Relaxed structures: WMoN2

One point defect at a time was put into WMoN2: N vacancy; Mo vacancy. The perfect cell has 32 atoms. Its lattice was held, and the atoms relaxed.

A neutral N vacancy in WMoN2 (P63/mmc), 32-atom cell, relaxed in PBEsol (VASP):
{"group": "P3m1", "cell": {"a": 5.68, "c": 11.384}, "sites": [["Mo", "1b", "1/3", "2/3", 0.4979], ["Mo", "1b", "1/3", "2/3", 0.9996], ["Mo", "3d", 0.3316, 0.1658, 0.4994], ["Mo", "3d", 0.3377, 0.1689, 0.001], ["N", "1a", 0, 0, 0.1326], ["N", "1c", "2/3", "1/3", 0.6295], ["N", "1c", "2/3", "1/3", 0.8691], ["N", "3d", 0.0023, 0.5012, 0.13], ["N", "3d", 0.1657, 0.3314, 0.6288], ["N", "3d", 0.1667, 0.3334, 0.8693], ["N", "3d", 0.5007, 0.0015, 0.3705], ["W", "1b", "1/3", "2/3", 0.2502], ["W", "1b", "1/3", "2/3", 0.7486], ["W", "3d", 0.331, 0.1655, 0.2523], ["W", "3d", 0.3332, 0.1666, 0.7496]]}

A neutral Mo vacancy in WMoN2 (P63/mmc), 32-atom cell, relaxed in PBEsol (VASP):
{"group": "P-3m1", "cell": {"a": 5.68, "c": 11.384}, "sites": [["Mo", "1a", 0, 0, 0], ["Mo", "3e", 0, 0.5, 0], ["Mo", "3f", 0, 0.5, 0.5], ["N", "2d", "1/3", "2/3", 0.6282], ["N", "2d", "1/3", "2/3", 0.8678], ["N", "6i", 0.1662, 0.3323, 0.1322], ["N", "6i", 0.1678, 0.3356, 0.3704], ["W", "2c", 0, 0, 0.2579], ["W", "6i", 0.0041, 0.5021, 0.2518]]}
